Relaxed structures: Cu5Zn4In

In Cu5Zn4In, a fraction x of the In atoms was replaced by Sn. Every composition used one cell of 20 atoms with 2 of these sites, and the atoms and the lattice relaxed.

Cu5Zn4In (P4/mmm), relaxed in r2SCAN (doubtful: the k-mesh, or the interpolation on it, may be too coarse):
{"group": "P4/mmm", "cell": {"a": 2.998, "c": 14.761}, "sites": [["Cu", "1a", 0, 0, 0], ["Cu", "2g", 0, 0, 0.1905], ["Cu", "2g", 0, 0, 0.377], ["In", "1d", 0.5, 0.5, 0.5], ["Zn", "2h", 0.5, 0.5, 0.0947], ["Zn", "2h", 0.5, 0.5, 0.2836]]}

Cu5Zn4In (P4/mmm), relaxed in PBEsol (doubtful: the k-mesh, or the interpolation on it, may be too coarse):
{"group": "P4/mmm", "cell": {"a": 2.993, "c": 14.63}, "sites": [["Cu", "1a", 0, 0, 0], ["Cu", "2g", 0, 0, 0.1906], ["Cu", "2g", 0, 0, 0.3773], ["In", "1d", 0.5, 0.5, 0.5], ["Zn", "2h", 0.5, 0.5, 0.0948], ["Zn", "2h", 0.5, 0.5, 0.2839]]}

Cu5Zn4In (P4/mmm), relaxed in r2SCAN+D3(BJ) (doubtful: the k-mesh, or the interpolation on it, may be too coarse):
{"group": "P4/mmm", "cell": {"a": 2.973, "c": 14.666}, "sites": [["Cu", "1a", 0, 0, 0], ["Cu", "2g", 0, 0, 0.1905], ["Cu", "2g", 0, 0, 0.3774], ["In", "1d", 0.5, 0.5, 0.5], ["Zn", "2h", 0.5, 0.5, 0.0947], ["Zn", "2h", 0.5, 0.5, 0.2837]]}

Cu5Zn4In (P4/mmm), relaxed in HSE06 (doubtful: the k-mesh, or the interpolation on it, may be too coarse):
{"group": "P4/mmm", "cell": {"a": 3.035, "c": 14.987}, "sites": [["Cu", "1a", 0, 0, 0], ["Cu", "2g", 0, 0, 0.1919], ["Cu", "2g", 0, 0, 0.3793], ["In", "1d", 0.5, 0.5, 0.5], ["Zn", "2h", 0.5, 0.5, 0.0952], ["Zn", "2h", 0.5, 0.5, 0.285]]}

Cu10Zn8InSn (I4/mmm), unstable to distortion according to a learned potential, relaxed in PBEsol (doubtful: the k-mesh, or the interpolation on it, may be too coarse):
{"group": "I4/mmm", "cell": {"a": 4.263, "c": 29.132}, "sites": [["Cu", "4d", 0, 0.5, 0.25], ["Cu", "8g", 0, 0.5, 0.0625], ["Cu", "8g", 0, 0.5, 0.1552], ["In", "2a", 0, 0, 0], ["Sn", "2b", 0, 0, 0.5], ["Zn", "4e", 0, 0, 0.1087], ["Zn", "4e", 0, 0, 0.2029], ["Zn", "4e", 0, 0, 0.2968], ["Zn", "4e", 0, 0, 0.3905]]}

Cu10Zn8InSn (I4/mmm), unstable to distortion according to a learned potential, relaxed in r2SCAN+D3(BJ) (doubtful: the k-mesh, or the interpolation on it, may be too coarse):
{"group": "I4/mmm", "cell": {"a": 4.228, "c": 29.259}, "sites": [["Cu", "4d", 0, 0.5, 0.25], ["Cu", "8g", 0, 0.5, 0.0623], ["Cu", "8g", 0, 0.5, 0.1551], ["In", "2a", 0, 0, 0], ["Sn", "2b", 0, 0, 0.5], ["Zn", "4e", 0, 0, 0.1087], ["Zn", "4e", 0, 0, 0.2029], ["Zn", "4e", 0, 0, 0.2968], ["Zn", "4e", 0, 0, 0.3905]]}

Cu10Zn8InSn (I4/mmm), unstable to distortion according to a learned potential, relaxed in HSE06 (doubtful: the k-mesh, or the interpolation on it, may be too coarse):
{"group": "I4/mmm", "cell": {"a": 4.323, "c": 29.843}, "sites": [["Cu", "4d", 0, 0.5, 0.25], ["Cu", "8g", 0, 0.5, 0.0614], ["Cu", "8g", 0, 0.5, 0.1543], ["In", "2a", 0, 0, 0], ["Sn", "2b", 0, 0, 0.5], ["Zn", "4e", 0, 0, 0.108], ["Zn", "4e", 0, 0, 0.2026], ["Zn", "4e", 0, 0, 0.2971], ["Zn", "4e", 0, 0, 0.3912]]}

Cu5Zn4Sn (P4/mmm), relaxed in r2SCAN+D3(BJ) (doubtful: the k-mesh, or the interpolation on it, may be too coarse):
{"group": "P4/mmm", "cell": {"a": 3.001, "c": 14.71}, "sites": [["Cu", "1a", 0, 0, 0], ["Cu", "2g", 0, 0, 0.1878], ["Cu", "2g", 0, 0, 0.3714], ["Sn", "1d", 0.5, 0.5, 0.5], ["Zn", "2h", 0.5, 0.5, 0.0927], ["Zn", "2h", 0.5, 0.5, 0.278]]}

Cu5Zn4Sn (P4/mmm), relaxed in HSE06 (doubtful: the k-mesh, or the interpolation on it, may be too coarse):
{"group": "P4/mmm", "cell": {"a": 3.061, "c": 15.074}, "sites": [["Cu", "1a", 0, 0, 0], ["Cu", "2g", 0, 0, 0.1887], ["Cu", "2g", 0, 0, 0.3724], ["Sn", "1d", 0.5, 0.5, 0.5], ["Zn", "2h", 0.5, 0.5, 0.0929], ["Zn", "2h", 0.5, 0.5, 0.2783]]}
